Relaxed structures: MgYSc2Zn4

Films of MgYSc2Zn4 with (10-10) faces were cut to different thicknesses. Each has the bulk's composition, and bare surfaces. Indices refer to the conventional cell of the ordered crystal (R-3m). On the cubic axes of the simpler crystal in which Mg and Y aren't told apart, (10-10) is of the type {211}. The in-plane lattice was held at the bulk's, and all atoms relaxed.

The (10-10) surface of MgYSc2Zn4 (R-3m), 4.1 Å film, relaxed in r2SCAN:
24
Lattice="4.7214 0 0 0 23.9404 0 0 0 15.7026" pbc="T T F"
Y 2.361 16.059 6.191
Zn 2.361 6.929 6.547
Mg 2.361 4.032 6.639
Sc 2.361 10.076 6.558
Zn 2.361 12.964 6.555
Zn 2.361 19.127 6.684
Sc 2.361 22.079 6.733
Zn 2.361 1.008 6.908
Zn 0 11.038 7.649
Sc 0 13.906 7.684
Zn 0 23.201 7.758
Y 0 7.98 7.851
Zn 0 16.699 7.945
Mg 0 19.95 7.851
Sc 0 2.054 8.019
Zn 0 4.922 8.053
Zn 2.361 14.952 8.794
Sc 2.361 17.821 8.97
Zn 2.361 20.774 9.019
Zn 2.361 2.996 9.148
Sc 2.361 5.885 9.144
Mg 2.361 11.929 9.063
Zn 2.361 9.031 9.156
Y 2.361 23.842 9.512

The (10-10) surface of MgYSc2Zn4 (R-3m), 4.1 Å film, relaxed in PBEsol:
24
Lattice="4.681 0 0 0 23.7013 0 0 0 15.7026" pbc="T T F"
Y 2.34 15.871 6.199
Zn 2.34 6.871 6.533
Mg 2.34 4.002 6.614
Sc 2.34 9.935 6.596
Zn 2.34 12.808 6.6
Zn 2.34 18.905 6.655
Sc 2.34 21.85 6.758
Zn 2.34 0.986 6.904
Zn 0 10.996 7.57
Sc 0 13.822 7.696
Y 0 7.9 7.851
Zn 0 16.633 7.852
Mg 0 19.751 7.851
Zn 0 22.869 7.85
Sc 0 1.979 8.006
Zn 0 4.804 8.133
Zn 2.34 14.815 8.799
Sc 2.34 17.653 8.945
Zn 2.34 20.597 9.048
Zn 2.34 2.993 9.103
Sc 2.34 5.866 9.107
Mg 2.34 11.799 9.088
Zn 2.34 8.93 9.17
Y 2.34 23.631 9.504

The (10-10) surface of MgYSc2Zn4 (R-3m), 5.4 Å film, relaxed in r2SCAN:
32
Lattice="4.7214 0 0 0 23.9404 0 0 0 17.0539" pbc="T T F"
Zn 2.361 6.295 6.136
Y 2.361 14.992 6.109
Mg 0 20.146 6.263
Zn 2.361 18.68 6.391
Mg 2.361 3.458 6.784
Sc 2.361 10.836 6.792
Zn 0 17.089 6.838
Zn 0 12.571 6.85
Y 0 8.093 6.958
Zn 0 4.995 7.251
Zn 2.361 0.51 7.373
Sc 2.361 21.221 8.021
Zn 0 23.029 8.21
Sc 0 2.051 8.321
Zn 2.361 13.04 8.318
Sc 0 14.829 8.454
Sc 2.361 17.092 8.6
Sc 2.361 5.929 8.733
Zn 0 18.881 8.736
Zn 2.361 8.891 8.844
Sc 0 10.7 9.033
Zn 0 7.47 9.681
Zn 2.361 2.985 9.802
Y 2.361 23.828 10.096
Zn 2.361 14.831 10.216
Zn 2.361 19.349 10.203
Mg 0 4.522 10.27
Sc 0 21.084 10.262
Zn 0 13.24 10.663
Mg 2.361 11.774 10.791
Zn 0 1.685 10.918
Y 0 16.928 10.945

The (10-10) surface of MgYSc2Zn4 (R-3m), 5.4 Å film, relaxed in PBEsol:
32
Lattice="4.681 0 0 0 23.7013 0 0 0 17.0539" pbc="T T F"
Zn 2.34 6.266 6.152
Y 2.34 14.767 6.152
Mg 0 20.049 6.201
Zn 2.34 18.518 6.415
Mg 2.34 3.427 6.81
Sc 2.34 10.739 6.797
Zn 0 16.901 6.825
Zn 0 12.448 6.886
Y 0 8.036 6.99
Zn 0 4.982 7.278
Zn 2.34 0.453 7.359
Sc 2.34 20.996 8.009
Zn 0 22.764 8.171
Sc 0 1.985 8.325
Zn 2.34 12.883 8.399
Sc 0 14.701 8.474
Sc 2.34 16.901 8.58
Sc 2.34 5.915 8.729
Zn 0 18.719 8.655
Zn 2.34 8.838 8.883
Sc 0 10.605 9.045
Zn 0 7.448 9.695
Zn 2.34 2.918 9.776
Y 2.34 23.566 10.064
Mg 0 4.474 10.244
Zn 2.34 14.7 10.229
Zn 2.34 19.154 10.168
Sc 0 20.863 10.256
Zn 0 13.083 10.639
Zn 0 1.634 10.902
Mg 2.34 11.552 10.853
Y 0 16.835 10.902

The (10-10) surface of MgYSc2Zn4 (R-3m), 6.8 Å film, relaxed in r2SCAN:
40
Lattice="4.7214 0 0 0 23.9404 0 0 0 18.4051" pbc="T T F"
Zn 2.361 6.771 6.411
Y 2.361 16.014 6.422
Zn 2.361 0.975 6.577
Mg 2.361 3.873 6.573
Sc 2.361 21.863 6.648
Sc 2.361 10.127 6.653
Zn 2.361 12.978 6.785
Zn 2.361 19.003 6.775
Y 0 8.011 7.509
Zn 0 11.217 7.521
Zn 0 23.181 7.514
Zn 0 5.025 7.7
Mg 0 19.92 7.808
Sc 0 2.125 7.995
Zn 0 16.913 8.003
Sc 0 13.958 8.093
Sc 2.361 5.89 9.079
Y 2.361 0 9.203
Zn 2.361 3.105 9.241
Zn 2.361 8.832 9.206
Mg 2.361 11.97 9.203
Zn 2.361 15.108 9.199
Zn 2.361 20.835 9.165
Sc 2.361 18.05 9.326
Sc 0 9.982 10.312
Zn 0 7.028 10.403
Sc 0 21.815 10.41
Mg 0 4.021 10.597
Zn 0 18.916 10.705
Zn 0 0.76 10.891
Zn 0 12.723 10.884
Y 0 15.929 10.896
Zn 2.361 4.937 11.63
Zn 2.361 10.962 11.62
Sc 2.361 2.078 11.757
Sc 2.361 13.813 11.752
Mg 2.361 20.067 11.832
Zn 2.361 22.965 11.829
Y 2.361 7.926 11.983
Zn 2.361 17.169 11.994

The (10-10) surface of MgYSc2Zn4 (R-3m), 6.8 Å film, relaxed in PBEsol:
40
Lattice="4.681 0 0 0 23.7013 0 0 0 18.4051" pbc="T T F"
Y 2.34 15.835 6.438
Zn 2.34 6.712 6.452
Zn 2.34 0.948 6.591
Mg 2.34 3.828 6.575
Sc 2.34 9.992 6.677
Sc 2.34 21.648 6.655
Zn 2.34 12.826 6.776
Zn 2.34 18.797 6.775
Zn 0 22.916 7.538
Y 0 7.92 7.585
Zn 0 11.08 7.572
Zn 0 4.956 7.744
Mg 0 19.762 7.814
Sc 0 2.075 7.983
Zn 0 16.778 7.976
Sc 0 13.818 8.077
Sc 2.34 5.833 9.095
Y 2.34 0 9.203
Zn 2.34 3.052 9.231
Zn 2.34 8.763 9.226
Mg 2.34 11.851 9.203
Zn 2.34 14.938 9.179
Zn 2.34 20.649 9.174
Sc 2.34 17.868 9.31
Sc 0 9.884 10.328
Zn 0 6.923 10.429
Sc 0 21.627 10.422
Mg 0 3.939 10.591
Zn 0 18.746 10.661
Zn 0 12.622 10.833
Y 0 15.781 10.82
Zn 0 0.786 10.867
Zn 2.34 4.905 11.63
Zn 2.34 10.876 11.629
Sc 2.34 2.054 11.75
Sc 2.34 13.71 11.728
Mg 2.34 19.873 11.83
Zn 2.34 22.753 11.814
Y 2.34 7.867 11.967
Zn 2.34 16.989 11.954
